Orthorhombic CdBe4S2Se3 from first principles

CdBe4S2Se3 was built from CdZn4S2Se3 (Imm2; itself made from CdZn4Se5 by substitution) by replacing Zn by Be.

How was it computed?
The geometry is from r2SCAN (500 eV cutoff) under symmetry constraints. Values from the hybrid HSE06, PBEsol and the machine-learned potential PET-OMAD-S follow a separate relaxation.

Computing times, on virtual CPUs of a shared AMD EPYC server
Method | k-points | One run
r2SCAN | 7×7×7 | 2.5 min on 1 CPU
PBEsol | 7×7×7 | 1.7 min on 1 CPU
r2SCAN+rVV10 | 7×7×7 | 75 s on 1 CPU
r2SCAN0 | 4×4×4 | 3.8 min on 2 CPUs
HSE06 | 4×4×4 | 92 s on 2 CPUs
PET-OMAD-S | n/a | under 1 s on 1 CPU
One run is the wall time to compute the 10-atom cell from scratch, at fixed geometry with those k-points, plus any analysis of its bands, orbitals and charges, which differs between methods. Semilocal runs correct the energies, forces and stresses of r2SCAN0 and HSE06 for a coarse k-mesh, and a single run's time leaves them out.

The formation energy's elemental references include the S8 molecule. The HSE06 k-mesh is coarse, which can put its gap about 0.1 eV off.

Where are the atoms?
The crystal is orthorhombic, Imm2 (No. 44), with a = 3.650 Å, b = 3.674 Å, c = 26.837 Å. Its sites are S 2b (0, 1/2, 0.2511), 2b (0, 1/2, 0.4321); Be 2a (0, 0, 0.1117), 2a (0, 0, 0.7080), 2a (0, 0, 0.2940), 2a (0, 0, 0.8901); Se 2b (1/2, 0, 0.3421), 2b (0, 1/2, 0.0650), 2b (1/2, 0, 0.1600); Cd 2a (0, 0, 0.4959). Cd has 2 S at 2.51 and 2 Se at 2.60 Å.

What does the calculation predict?
Property | Method and value
Band gap (eV) | r2SCAN gives 2.75, HSE06 gives 3.15, PBEsol gives 2.12
Formation energy (eV/atom) | r2SCAN gives −0.943, HSE06 gives −0.922, PBEsol gives −0.805, PET-OMAD-S gives −0.812
Volume per atom (Å³) | r2SCAN gives 17.99, HSE06 gives 17.87, PBEsol gives 17.61, PET-OMAD-S gives 17.63
Bulk modulus (GPa) | PET-OMAD-S gives 76

In r2SCAN the gap is direct; the valence edge is mainly Se p. r2SCAN0 typically makes a semiconductor's gap 0.7 eV too wide. The hybrid r2SCAN0 in a DFT program disagrees on the band gap, giving 4.11 eV.

What is known of its stability?
At 0 K, PET-OMAD-S finds no imaginary vibration in a supercell of 40 atoms.